Relaxed structures: WMoGeSi3

Films of WMoGeSi3 with (010) faces were cut to different thicknesses. Each has the bulk's composition, and bare surfaces. Indices refer to the conventional cell of the ordered crystal (Cmcm). The in-plane lattice was held at the bulk's, and all atoms relaxed.

WMoGeSi3 (Cmcm), relaxed in PBEsol:
{"group": "Cmcm", "cell": {"a": 4.557, "b": 7.902, "c": 9.127}, "sites": [["Ge", "4c", 0, 0.1686, 0.75], ["Mo", "4c", 0, 0.4987, 0.25], ["Si", "4c", 0, 0.1629, 0.25], ["Si", "8f", 0, 0.3366, 0.0037], ["W", "4a", 0, 0, 0]]}

WMoGeSi3 (Cmcm), relaxed in r2SCAN+D3(BJ)+SOC:
{"group": "Cmcm", "cell": {"a": 4.551, "b": 7.864, "c": 9.115}, "sites": [["Ge", "4c", 0, 0.1685, 0.25], ["Mo", "4c", 0, 0.4987, 0.75], ["Si", "4c", 0, 0.1629, 0.75], ["Si", "8f", 0, 0.3367, 0.5038], ["W", "4a", 0, 0, 0]]}

The (010) surface of WMoGeSi3 (Cmcm), 4.0 Å film, relaxed in r2SCAN:
12
Lattice="9.1634 0 0 0 4.5746 0 0 0 15.6658" pbc="T T F"
Si 2.291 2.287 6.432
Ge 6.873 2.287 6.565
Si 4.908 0 6.681
Si 8.837 0 6.681
Mo 2.291 0 7.327
W 0 2.287 7.833
W 4.582 2.287 7.833
Mo 6.873 0 8.339
Si 0.326 0 8.985
Si 4.255 0 8.985
Ge 2.291 2.287 9.101
Si 6.873 2.287 9.233

The (010) surface of WMoGeSi3 (Cmcm), 4.0 Å film, relaxed in PBEsol:
12
Lattice="9.1269 0 0 0 4.5571 0 0 0 15.6658" pbc="T T F"
Ge 6.845 2.279 6.258
Si 4.726 0 6.634
Si 8.964 0 6.634
Si 2.282 2.279 6.735
Mo 2.282 0 7.595
W 0 2.279 7.833
W 4.563 2.279 7.833
Mo 6.845 0 8.071
Si 6.845 2.279 8.93
Si 0.163 0 9.032
Si 4.4 0 9.032
Ge 2.282 2.279 9.408

The (010) surface of WMoGeSi3 (Cmcm), 4.0 Å film, relaxed in r2SCAN+D3(BJ)+SOC:
12
Lattice="9.1152 0 0 0 4.5508 0 0 0 15.6658" pbc="T T F"
Si 2.279 2.275 6.424
Ge 6.836 2.275 6.545
Si 4.886 0 6.676
Si 8.787 0 6.676
Mo 2.279 0 7.314
W 0 2.275 7.833
W 4.558 2.275 7.833
Mo 6.836 0 8.352
Si 0.328 0 8.99
Si 4.229 0 8.99
Ge 2.279 2.275 9.121
Si 6.836 2.275 9.241

The (010) surface of WMoGeSi3 (Cmcm), 7.9 Å film, relaxed in r2SCAN:
24
Lattice="9.1634 0 0 0 4.5746 0 0 0 19.6173" pbc="T T F"
Ge 6.873 2.287 6.303
Si 2.291 2.287 6.588
Si 4.614 0 6.754
Si 9.131 0 6.754
Mo 2.291 0 7.863
Mo 6.873 0 7.851
W 4.592 2.287 7.879
W 9.153 2.287 7.879
Si 6.873 2.287 9.071
Si 0.05 0 9.191
Si 4.531 0 9.191
Ge 2.291 2.287 9.173
Ge 6.873 0 10.444
Si 4.632 2.287 10.426
Si 9.113 2.287 10.426
Si 2.291 0 10.546
W 0.01 0 11.739
W 4.572 0 11.739
Mo 2.291 2.287 11.767
Mo 6.873 2.287 11.755
Si 0.032 2.287 12.863
Si 4.549 2.287 12.863
Si 6.873 0 13.029
Ge 2.291 0 13.314

The (010) surface of WMoGeSi3 (Cmcm), 7.9 Å film, relaxed in PBEsol:
24
Lattice="9.1269 0 0 0 4.5571 0 0 0 19.6173" pbc="T T F"
Ge 6.845 2.279 6.292
Si 2.282 2.279 6.587
Si 4.591 0 6.732
Si 9.099 0 6.732
Mo 6.845 0 7.845
Mo 2.282 0 7.865
W 4.57 2.279 7.875
W 9.12 2.279 7.875
Si 6.845 2.279 9.067
Si 0.046 0 9.186
Si 4.517 0 9.186
Ge 2.282 2.279 9.179
Ge 6.845 0 10.438
Si 4.61 2.279 10.431
Si 9.08 2.279 10.431
Si 2.282 0 10.55
W 0.007 0 11.742
W 4.557 0 11.742
Mo 2.282 2.279 11.772
Mo 6.845 2.279 11.752
Si 0.028 2.279 12.885
Si 4.536 2.279 12.885
Si 6.845 0 13.03
Ge 2.282 0 13.326

The (010) surface of WMoGeSi3 (Cmcm), 7.9 Å film, relaxed in r2SCAN+D3(BJ)+SOC:
24
Lattice="9.1152 0 0 0 4.5508 0 0 0 19.6173" pbc="T T F"
Ge 6.836 2.275 6.297
Si 2.279 2.275 6.58
Si 4.588 0 6.745
Si 9.085 0 6.745
Mo 2.279 0 7.867
Mo 6.836 0 7.855
W 4.568 2.275 7.877
W 9.105 2.275 7.877
Si 6.836 2.275 9.076
Si 0.047 0 9.188
Si 4.511 0 9.188
Ge 2.279 2.275 9.173
Ge 6.836 0 10.444
Si 4.604 2.275 10.429
Si 9.069 2.275 10.429
Si 2.279 0 10.541
W 0.01 0 11.74
W 4.547 0 11.74
Mo 2.279 2.275 11.763
Mo 6.836 2.275 11.751
Si 0.03 2.275 12.873
Si 4.527 2.275 12.873
Si 6.836 0 13.037
Ge 2.279 0 13.321

The (010) surface of WMoGeSi3 (Cmcm), 11.9 Å film, relaxed in r2SCAN:
36
Lattice="9.1634 0 0 0 4.5746 0 0 0 23.5688" pbc="T T F"
Ge 6.873 2.287 6.29
Si 2.291 2.287 6.572
Si 4.617 0 6.739
Si 9.128 0 6.739
Mo 6.873 0 7.849
Mo 2.291 0 7.861
W 4.597 2.287 7.875
W 9.148 2.287 7.875
Si 6.873 2.287 9.059
Si 0.037 0 9.168
Si 4.545 0 9.168
Ge 2.291 2.287 9.155
Ge 6.873 0 10.447
Si 2.291 0 10.484
Si 4.632 2.287 10.483
Si 9.113 2.287 10.483
W 0 0 11.784
W 4.582 0 11.784
Mo 2.291 2.287 11.788
Mo 6.873 2.287 11.78
Ge 2.291 0 13.122
Si 6.873 0 13.085
Si 0.05 2.287 13.086
Si 4.532 2.287 13.086
Si 4.619 0 14.4
Si 9.127 0 14.4
Ge 6.873 2.287 14.413
Si 2.291 2.287 14.51
Mo 2.291 0 15.72
Mo 6.873 0 15.707
W 0.015 2.287 15.693
W 4.567 2.287 15.693
Si 0.035 0 16.83
Si 4.547 0 16.83
Si 6.873 2.287 16.996
Ge 2.291 2.287 17.279

The (010) surface of WMoGeSi3 (Cmcm), 11.9 Å film, relaxed in PBEsol:
36
Lattice="9.1269 0 0 0 4.5571 0 0 0 23.5688" pbc="T T F"
Ge 6.845 2.279 6.274
Si 2.282 2.279 6.564
Si 4.593 0 6.718
Si 9.097 0 6.718
Mo 6.845 0 7.838
Mo 2.282 0 7.857
W 4.576 2.279 7.868
W 9.115 2.279 7.868
Si 6.845 2.279 9.054
Si 0.034 0 9.162
Si 4.529 0 9.162
Ge 2.282 2.279 9.157
Ge 6.845 0 10.441
Si 2.282 0 10.482
Si 4.611 2.279 10.478
Si 9.08 2.279 10.478
W 0 0 11.784
W 4.563 0 11.784
Mo 2.282 2.279 11.79
Mo 6.845 2.279 11.779
Ge 2.282 0 13.128
Si 6.845 0 13.087
Si 0.047 2.279 13.091
Si 4.516 2.279 13.091
Si 4.598 0 14.407
Si 9.093 0 14.407
Ge 6.845 2.279 14.411
Si 2.282 2.279 14.514
Mo 2.282 0 15.731
Mo 6.845 0 15.711
W 0.012 2.279 15.701
W 4.551 2.279 15.701
Si 0.03 0 16.85
Si 4.534 0 16.85
Si 6.845 2.279 17.005
Ge 2.282 2.279 17.295

The (010) surface of WMoGeSi3 (Cmcm), 11.9 Å film, relaxed in r2SCAN+D3(BJ)+SOC:
36
Lattice="9.1152 0 0 0 4.5508 0 0 0 23.5688" pbc="T T F"
Ge 6.836 2.275 6.292
Si 2.279 2.275 6.574
Si 4.591 0 6.74
Si 9.082 0 6.74
Mo 2.279 0 7.869
Mo 6.836 0 7.859
W 4.573 2.275 7.882
W 9.1 2.275 7.882
Si 6.836 2.275 9.071
Si 0.035 0 9.175
Si 4.523 0 9.175
Ge 2.279 2.275 9.163
Si 2.279 0 10.486
Ge 6.836 0 10.45
Si 4.605 2.275 10.486
Si 9.068 2.275 10.486
W 0 0 11.784
W 4.558 0 11.784
Mo 2.279 2.275 11.788
Mo 6.836 2.275 11.781
Ge 2.279 0 13.119
Si 6.836 0 13.082
Si 0.048 2.275 13.082
Si 4.51 2.275 13.082
Si 4.592 0 14.394
Si 9.08 0 14.394
Ge 6.836 2.275 14.406
Si 2.279 2.275 14.498
Mo 2.279 0 15.71
Mo 6.836 0 15.7
W 0.015 2.275 15.687
W 4.542 2.275 15.687
Si 0.034 0 16.828
Si 4.524 0 16.828
Si 6.836 2.275 16.995
Ge 2.279 2.275 17.277
